Crystal record: Hf2BTe (R-3m)

The starting structure is a calculated one from the Alexandria database (agm001942169).

Method
Structure relaxed by r2SCAN in our DFT code. Relaxed separately: the hybrid HSE06 (our DFT code).

Computing times, on virtual CPUs of a shared AMD EPYC server
Method | k-points | One run
r2SCAN (our DFT code) | 12×12×12 | 82 s on 1 CPU
SCAN (GPAW) | 12×12×12 | not given
HSE12s (our DFT code) | 10×10×10 | 49 s on 8 CPUs
HSE06 (our DFT code) | 10×10×10 | 46 s on 8 CPUs
One run is the wall time to compute the 4-atom cell from scratch, at fixed geometry with those k-points, plus any analysis of its bands, orbitals and charges, which differs between methods.

The plasma energy is the unscreened one, from the bands' slopes on the Fermi surface, which was sampled on a fine grid of its own, and not on the k-mesh. It is not the plasmon's energy, which is shifted by transitions between bands. Among metals that have been measured, Drude fits to optical data mostly come within 10% of such values for simple and noble metals. They are up to about 40% lower for transition metals and their compounds, and lower still for strongly correlated ones. The mean over directions is a root mean square, and can be far from the value in any one direction: here the values in the basal plane and along c differ by a factor of up to 3.2. Spin-orbit coupling can matter with Hf: in tests on metals with 5d elements, it lowered the plasma energy by 5% typically and 17% at most. The resistivity is only the part that phonons cause in a perfect, ordered crystal, by the Boltzmann equation with harmonic phonons and no thermal expansion. In tests, half of 74 compounds measured 1.1 to 2 times r2SCAN's value, or 1.2 to 2.1 times PBEsol's, in part from their defects. A quarter measured more, carbides often several times as much, and a few about a third less than was computed. Spin-orbit coupling is left out, and can matter with Hf: in tests with Ta, W, Re, Ir and Pt, leaving it out put the resistivity 4 to 36% low. The mean over directions is the inverse of the mean conductivity, and is near a polycrystal's value. HSE06 tends to make a metal's bands too wide and its moments too large, so a GGA is often nearer to measurement.

Properties
Method | Formation energy (eV/atom) | Volume per atom (Å³) | Resistivity from phonons at 300 K (mean over directions), in μΩ cm | Drude plasma energy (mean over directions), in eV
r2SCAN | −0.798 | 18.91 | 29.3 | 4.17
HSE06 | −0.817 | 18.84 | n/a | n/a

It has no band gap in r2SCAN, and the states at the Fermi level are mainly Hf d. It has none in HSE12s or HSE06 either.

Experiment
A sample of this composition has been made, with a cell that fits P63/mmc (quoted by Islam et al., 2023).

Stability
At 0 K, r2SCAN finds no imaginary vibration in a supercell of 256 atoms.

Structure
The crystal is trigonal (R-3m). Its primitive cell in JSON:
{"lattice_angstrom": [[-3.6256, 0.0, 0.0], [1.8128, -3.1399, 0.0], [1.8128, 1.0466, 6.6448]], "species": ["B", "Te", "Hf", "Hf"], "fractional": [[0.0, 0.0, 0.0], [0.0, 0.5, 0.5], [0.5463, 0.2732, 0.8195], [0.4537, 0.7268, 0.1805]]}